Cubic Ti2PdAu from first principles

Ti2PdAu was modelled from Sc2PdAu (Fmmm) by replacing Sc by Ti.

How was it computed?
r2SCAN: meta-GGA DFT (our DFT code), gave the structure
HSE06: hybrid DFT (our DFT code), relaxed for itself
PBEsol: plane-wave DFT (our DFT code), relaxed for itself

Computing times, on virtual CPUs of a shared AMD EPYC server
Method | k-points | One run
r2SCAN (our DFT code) | 10×10×10 | 20 s on 1 CPU
r2SCAN (VASP) | 10×10×10 | not given
PBEsol (our DFT code) | 10×10×10 | 15 s on 1 CPU
TM (VASP) | 10×10×10 | not given
rSCAN (GPAW) | 10×10×10 | not given
HSE06 (our DFT code) | 8×8×8 | 27 s on 4 CPUs
HSE12s (our DFT code) | 8×8×8 | 28 s on 4 CPUs
RPA@r2SCAN (VASP) | n/a | not given
One run is the wall time to compute the 4-atom cell from scratch, at fixed geometry with those k-points, plus any analysis of its bands, orbitals and charges, which differs between methods. The RPA's time for a cell covers about twenty starts of its program, on the primitive cell and several k-meshes, which count as one run.

A machine-learned potential finds that this structure, once disturbed, distorts and gains at least 88 meV per atom. The Fermi velocity is from interpolated bands, which at times puts it 10 to 20% too low. HSE06 tends to make a metal's bands too wide and its moments too large, so a GGA is often nearer to measurement. The density of states is a broadened average over interpolated bands, and can be 20% or more from the value at the Fermi level itself.

Where are the atoms?
data_Ti2PdAu
_symmetry_space_group_name_H-M 'Fm-3m'
_symmetry_Int_Tables_number 225
_cell_length_a 6.399
_cell_length_b 6.399
_cell_length_c 6.399
_cell_angle_alpha 90
_cell_angle_beta 90
_cell_angle_gamma 90
loop_
_atom_site_label
_atom_site_fract_x
_atom_site_fract_y
_atom_site_fract_z
Ti1 0.25 0.25 0.25
Pd1 0 0 0
Au1 0 0 0.5

What is known of its stability?
At 0 K, PBEsol finds it unstable against strain. The RPA's numerical error is about 5 meV per atom in a crystal with a clear gap and 15 in one without, or at times three times that, so it doesn't resolve smaller differences. In RPA@r2SCAN (VASP), at the r2SCAN geometry, this crystal's formation energy from the elements is −0.392 eV/atom.

What does the calculation predict?
Formation energy (eV/atom): r2SCAN gives −0.385, HSE06 gives −0.355, PBEsol gives −0.400
Volume per atom (Å³): r2SCAN gives 16.38, HSE06 gives 16.39, PBEsol gives 16.02
Density of states at E_F (states/eV per atom): r2SCAN gives 1.57, HSE06 gives 1.15, PBEsol gives 1.62
Highest phonon at Γ (cm⁻¹): HSE06 gives 207, PBEsol gives 210
Mean Fermi velocity (10⁵ m/s): r2SCAN gives 2.9, HSE06 gives 3.4, PBEsol gives 2.8

It has no band gap in r2SCAN, and the states at the Fermi level are mainly Ti d. It has none in HSE06 or HSE12s either.